Crystal record: Al5NAs4 (Cm)

The starting structure is that of AlAs (F-43m), with 1/5 of the As replaced by N in one ordered arrangement.

Method
The geometry is from HSE06 (our DFT code, 420 eV cutoff) under symmetry constraints. Values from r2SCAN (our DFT code) and the machine-learned potential PET-MAD-S 1.6 follow a separate relaxation.

Computing times, on virtual CPUs of a shared AMD EPYC server
Method | k-points | One run
HSE06 (our DFT code) | 6×6×6 | 3.1 min on 6 CPUs
HSE06 (VASP) | 4×4×4 | not given
r2SCAN (our DFT code) | 6×6×6 | 2 min on 2 CPUs
r2SCAN+D4 (our DFT code) | 6×6×6 | 2.2 min on 2 CPUs
HISS (our DFT code) | 4×4×4 | 2 min on 2 CPUs
PET-MAD-S 1.6 | n/a | under 1 s on 1 CPU
One run is the wall time to compute the 10-atom cell from scratch, at fixed geometry with those k-points, plus any analysis of its bands, orbitals and charges, which differs between methods. Semilocal runs correct the energies, forces and stresses of HSE06 (VASP) and HISS (our DFT code) for a coarse k-mesh, and a single run's time leaves them out.

Structure
The crystal is monoclinic (Cm). Its primitive cell in extended XYZ format, in Å:
10
Lattice="0 -3.8419 0 -6.3408 1.9209 0.0684 -1.6413 1.9209 -8.057" pbc="T T T"
N -3.411 0 -2.804
Al -1.776 1.921 -8.02
Al -5.153 1.921 -6.466
Al -2.365 0 -4.399
Al -5.299 0 -3.102
Al -3.01 -1.921 -1.986
As -2.818 -1.921 -5.81
As -6.21 1.921 -4.28
As -0.643 -1.921 -1.337
As -5.701 0 -7.833

Stability
At 0 K, PBEsol in our DFT code finds no imaginary vibration at the zone centre.

Properties
Property | Method and value
Band gap (eV) | HSE06 gives 1.29, r2SCAN gives 1.04
Formation energy (eV/atom) | HSE06 gives −0.626, r2SCAN gives −0.655, PET-MAD-S 1.6 gives −0.634
Volume per atom (Å³) | HSE06 gives 19.67, r2SCAN gives 19.69, PET-MAD-S 1.6 gives 19.73
Bulk modulus (GPa) | PET-MAD-S 1.6 gives 81
Shear modulus (GPa) | PET-MAD-S 1.6 gives 50
Debye temperature from elasticity (K) | PET-MAD-S 1.6 gives 445

In HSE06 the gap is nearly direct; the valence edge is mainly As p; the conduction edge is mainly Al s and As s. PBEsol in our DFT code disagrees on the band gap, giving 0.51 eV. Local-orbital LDA in the program CP2K disagrees on the band gap, giving 0.52 eV.